Relaxed structures: Fe3PtNi2

Films of Fe3PtNi2 with (100) faces were cut to different thicknesses. Each has the bulk's composition, and bare surfaces. Indices refer to the conventional cell of the ordered crystal (Pmma). On the tetragonal axes of the simpler crystal in which Ni and Pt aren't told apart, (100) is of the type {110}. The in-plane lattice was held at the bulk's, and all atoms relaxed.

The (100) surface of Fe3PtNi2 (Pmma), 3.6 Å film, spin-polarized, relaxed in PBEsol:
12
Lattice="3.6245 0 0 0 10.6469 0 0 0 14.8175" pbc="T T F"
Pt 1.812 6.227 6.411
Fe 0 8.117 6.459
Fe 0 0.917 6.607
Fe 0 4.277 6.625
Ni 1.812 9.846 6.559
Ni 1.812 2.573 6.714
Ni 1.812 8.073 8.104
Fe 0 6.37 8.192
Fe 0 9.73 8.211
Ni 1.812 0.801 8.258
Fe 0 2.53 8.358
Pt 1.812 4.42 8.406

The (100) surface of Fe3PtNi2 (Pmma), 5.5 Å film, spin-polarized, relaxed in PBEsol:
18
Lattice="3.6245 0 0 0 10.6469 0 0 0 16.6349" pbc="T T F"
Pt 1.812 6.309 6.442
Fe 0 4.306 6.489
Fe 0 0.861 6.553
Ni 1.812 2.531 6.6
Fe 0 8.132 6.574
Ni 1.812 9.805 6.631
Ni 1.812 0.851 8.317
Fe 0 2.54 8.317
Pt 1.812 4.376 8.317
Fe 0 6.296 8.317
Ni 1.812 8.073 8.317
Fe 0 9.807 8.317
Ni 1.812 2.531 10.035
Ni 1.812 9.805 10.004
Fe 0 0.861 10.082
Fe 0 4.306 10.146
Fe 0 8.132 10.06
Pt 1.812 6.309 10.193

The (100) surface of Fe3PtNi2 (Pmma), 7.3 Å film, spin-polarized, relaxed in PBEsol:
24
Lattice="3.6245 0 0 0 10.6469 0 0 0 18.4524" pbc="T T F"
Pt 1.812 6.32 6.424
Fe 0 4.272 6.471
Fe 0 0.85 6.604
Ni 1.812 2.493 6.618
Fe 0 8.158 6.575
Ni 1.812 9.83 6.688
Fe 0 2.554 8.33
Pt 1.812 4.373 8.279
Fe 0 6.296 8.257
Ni 1.812 8.06 8.325
Fe 0 9.789 8.346
Ni 1.812 0.866 8.38
Fe 0 0.858 10.106
Ni 1.812 2.587 10.128
Fe 0 8.093 10.122
Ni 1.812 9.781 10.072
Fe 0 4.351 10.195
Pt 1.812 6.274 10.174
Ni 1.812 0.817 11.764
Ni 1.812 8.154 11.835
Fe 0 9.796 11.848
Fe 0 2.489 11.877
Pt 1.812 4.327 12.028
Fe 0 6.375 11.981
